Relaxed structures: YVO4

The amount of Ni in YVO4 was varied, by putting it in place of one V atom in cells of 60 and 24 atoms. In each cell the atoms and the lattice relaxed.

Ni substituting for V in YVO4 (I41/a), 10% Ni, spin-polarized, relaxed in HSE06 (doubtful: the cells may be in different spin or electronic states, so their differences needn't come from the stated change):
{"group": "I-4", "cell": {"a": 11.22, "c": 11.215}, "sites": [["Ni", "2c", 0, 0.5, 0.25], ["O", "8g", 0.0045, 0.363, 0.3207], ["O", "8g", 0.0059, 0.8703, 0.4203], ["O", "8g", 0.0293, 0.8062, 0.6704], ["O", "8g", 0.0312, 0.3071, 0.0773], ["O", "8g", 0.0691, 0.3936, 0.5782], ["O", "8g", 0.0706, 0.8933, 0.17], ["O", "8g", 0.0932, 0.8296, 0.921], ["O", "8g", 0.094, 0.3302, 0.8291], ["O", "8g", 0.2056, 0.2716, 0.4185], ["O", "8g", 0.2073, 0.7711, 0.3314], ["V", "2b", 0, 0, 0.5], ["V", "8g", 0.0994, 0.6994, 0.0003], ["V", "8g", 0.1002, 0.2001, 0.7499], ["Y", "2a", 0, 0, 0], ["Y", "2d", 0, 0.5, 0.75], ["Y", "8g", 0.1004, 0.701, 0.4999], ["Y", "8g", 0.1007, 0.1989, 0.2476]]}

Ni substituting for V in YVO4 (I41/a), 10% Ni, spin-polarized, relaxed in PBEsol (doubtful: the cells may be in different spin or electronic states, so their differences needn't come from the stated change):
{"group": "I-4", "cell": {"a": 11.203, "c": 11.127}, "sites": [["Ni", "2c", 0, 0.5, 0.25], ["O", "8g", 0.0042, 0.361, 0.3218], ["O", "8g", 0.007, 0.8693, 0.4187], ["O", "8g", 0.0303, 0.8068, 0.6687], ["O", "8g", 0.0321, 0.3074, 0.0786], ["O", "8g", 0.068, 0.3931, 0.5795], ["O", "8g", 0.0696, 0.8926, 0.1687], ["O", "8g", 0.0924, 0.8309, 0.9197], ["O", "8g", 0.0932, 0.3313, 0.8305], ["O", "8g", 0.2063, 0.2703, 0.4171], ["O", "8g", 0.2085, 0.77, 0.3328], ["V", "2b", 0, 0, 0.5], ["V", "8g", 0.0995, 0.6996, 0.0003], ["V", "8g", 0.1001, 0.2002, 0.7499], ["Y", "2a", 0, 0, 0], ["Y", "2d", 0, 0.5, 0.75], ["Y", "8g", 0.1001, 0.7006, 0.4991], ["Y", "8g", 0.1006, 0.1989, 0.2479]]}

Ni substituting for V in YVO4 (I41/a), 10% Ni, spin-polarized, relaxed in r2SCAN (doubtful: the cells may be in different spin or electronic states, so their differences needn't come from the stated change):
{"group": "I-4", "cell": {"a": 11.252, "c": 11.199}, "sites": [["Ni", "2c", 0, 0.5, 0.25], ["O", "8g", 0.0048, 0.3622, 0.3218], ["O", "8g", 0.0067, 0.8699, 0.4194], ["O", "8g", 0.0298, 0.8067, 0.6695], ["O", "8g", 0.0316, 0.3076, 0.0782], ["O", "8g", 0.0687, 0.3931, 0.579], ["O", "8g", 0.0701, 0.8927, 0.1693], ["O", "8g", 0.0925, 0.8302, 0.9203], ["O", "8g", 0.0932, 0.3307, 0.83], ["O", "8g", 0.2063, 0.2709, 0.4178], ["O", "8g", 0.2082, 0.7706, 0.3321], ["V", "2b", 0, 0, 0.5], ["V", "8g", 0.0995, 0.6996, 0.0003], ["V", "8g", 0.1001, 0.2002, 0.7499], ["Y", "2a", 0, 0, 0], ["Y", "2d", 0, 0.5, 0.75], ["Y", "8g", 0.1001, 0.7007, 0.4994], ["Y", "8g", 0.1005, 0.199, 0.2479]]}

Ni substituting for V in YVO4 (I41/a), 10% Ni, spin-polarized, relaxed in r2SCAN+rVV10 (doubtful: the cells may be in different spin or electronic states, so their differences needn't come from the stated change):
{"group": "I-4", "cell": {"a": 11.222, "c": 11.153}, "sites": [["Ni", "2c", 0, 0.5, 0.25], ["O", "8g", 0.0051, 0.3622, 0.3224], ["O", "8g", 0.0069, 0.8697, 0.4189], ["O", "8g", 0.0299, 0.807, 0.6691], ["O", "8g", 0.0317, 0.3078, 0.0787], ["O", "8g", 0.0685, 0.3929, 0.5793], ["O", "8g", 0.07, 0.8924, 0.1689], ["O", "8g", 0.0922, 0.8303, 0.9199], ["O", "8g", 0.093, 0.3309, 0.8304], ["O", "8g", 0.2066, 0.2707, 0.4173], ["O", "8g", 0.2086, 0.7705, 0.3325], ["V", "2b", 0, 0, 0.5], ["V", "8g", 0.0995, 0.6995, 0.0004], ["V", "8g", 0.1001, 0.2002, 0.75], ["Y", "2a", 0, 0, 0], ["Y", "2d", 0, 0.5, 0.75], ["Y", "8g", 0.1001, 0.7007, 0.4993], ["Y", "8g", 0.1007, 0.1989, 0.2479]]}

Ni substituting for V in YVO4 (I41/a), 25% Ni, spin-polarized, relaxed in HSE06 (doubtful: the cells may be in different spin or electronic states, so their differences needn't come from the stated change):
24
Lattice="2.5166 2.5157 -5.6308 -2.5166 -2.5157 -5.6308 -5.0339 5.0321 0" pbc="T T T"
O -3.81 3.252 -10.393
O -1.267 1.841 -10.343
Y 0 2.516 -8.408
Ni -2.517 5.032 -8.44
O -3.241 3.643 -7.577
O -1.81 1.266 -7.54
O -4.356 1.251 -6.546
O 0.733 1.287 -6.504
O -0.733 3.744 -6.504
O -5.711 3.781 -6.546
Y -2.507 -2.484 -5.631
Y -2.527 2.484 -5.631
V -5.009 5.037 -5.63
V -0.025 5.027 -5.63
O -3.741 4.296 -4.762
O -1.25 0.675 -4.712
O -3.655 1.788 -3.688
O 1.27 1.811 -3.718
O -6.412 3.245 -3.688
O -1.27 3.221 -3.718
Y -2.517 5.032 -2.855
V 0 2.516 -2.817
O -0.707 1.25 -1.909
O -4.31 3.905 -1.947

Ni substituting for V in YVO4 (I41/a), 25% Ni, spin-polarized, relaxed in PBEsol (doubtful: the cells may be in different spin or electronic states, so their differences needn't come from the stated change):
24
Lattice="2.5079 2.5074 -5.579 -2.5079 -2.5074 -5.579 -5.0168 5.0157 0" pbc="T T T"
O -3.8 3.238 -10.275
O -1.248 1.797 -10.238
Y 0 2.508 -8.355
O -1.788 1.274 -7.46
O -3.247 3.666 -7.47
O -4.304 1.264 -6.493
O 0.727 1.289 -6.468
O -0.728 3.727 -6.468
O -5.729 3.753 -6.493
Y -2.505 -2.498 -5.579
Y -2.511 2.498 -5.579
V -5.002 5.019 -5.579
V -0.015 5.012 -5.579
O -1.26 0.711 -4.659
O -3.725 4.285 -4.696
O -3.671 1.768 -3.692
O 1.277 1.787 -3.694
O -6.363 3.248 -3.692
O -1.278 3.228 -3.694
Ni -5.017 2.508 -2.79
V 0 2.508 -2.79
Y -2.509 5.015 -2.803
O -0.721 1.234 -1.881
O -4.278 3.858 -1.891

Ni substituting for V in YVO4 (I41/a), 25% Ni, spin-polarized, relaxed in r2SCAN (doubtful: the cells may be in different spin or electronic states, so their differences needn't come from the stated change):
24
Lattice="2.5201 2.5194 -5.6166 -2.5201 -2.5194 -5.6166 -5.0413 5.0398 0" pbc="T T T"
O -3.812 3.253 -10.351
O -1.26 1.815 -10.313
Y 0 2.52 -8.406
O -1.802 1.274 -7.515
O -3.255 3.68 -7.535
O -4.335 1.263 -6.531
O 0.73 1.289 -6.505
O -5.747 3.777 -6.531
O -0.731 3.751 -6.505
Y -2.516 -2.506 -5.617
Y -2.525 2.506 -5.617
V -5.026 5.044 -5.616
V -0.016 5.035 -5.616
O -1.261 0.705 -4.697
O -3.75 4.307 -4.735
O -3.686 1.784 -3.702
O 1.277 1.801 -3.713
O -1.278 3.238 -3.713
O -6.396 3.256 -3.702
Ni -5.041 2.52 -2.808
V 0 2.52 -2.809
Y -2.521 5.04 -2.828
O -0.719 1.246 -1.899
O -4.307 3.88 -1.919

Ni substituting for V in YVO4 (I41/a), 25% Ni, spin-polarized, relaxed in r2SCAN+rVV10 (doubtful: the cells may be in different spin or electronic states, so their differences needn't come from the stated change):
24
Lattice="2.5128 2.5125 -5.5942 -2.5128 -2.5125 -5.5942 -5.0266 5.026 0" pbc="T T T"
O -1.255 1.806 -10.267
O -3.802 3.248 -10.307
Y 0 2.513 -8.372
O -1.791 1.269 -7.481
O -3.248 3.672 -7.501
O -4.318 1.262 -6.508
O 0.731 1.285 -6.483
O -0.732 3.741 -6.483
O -5.735 3.765 -6.508
Y -2.51 -2.499 -5.595
Y -2.516 2.499 -5.595
V -5.012 5.03 -5.594
V -0.015 5.022 -5.594
O -1.259 0.707 -4.673
O -3.738 4.291 -4.712
O -3.677 1.777 -3.691
O 1.273 1.791 -3.704
O -6.375 3.25 -3.691
O -1.274 3.235 -3.704
Ni -5.026 2.513 -2.797
V 0 2.513 -2.798
Y -2.514 5.026 -2.817
O -0.722 1.244 -1.887
O -4.292 3.868 -1.907
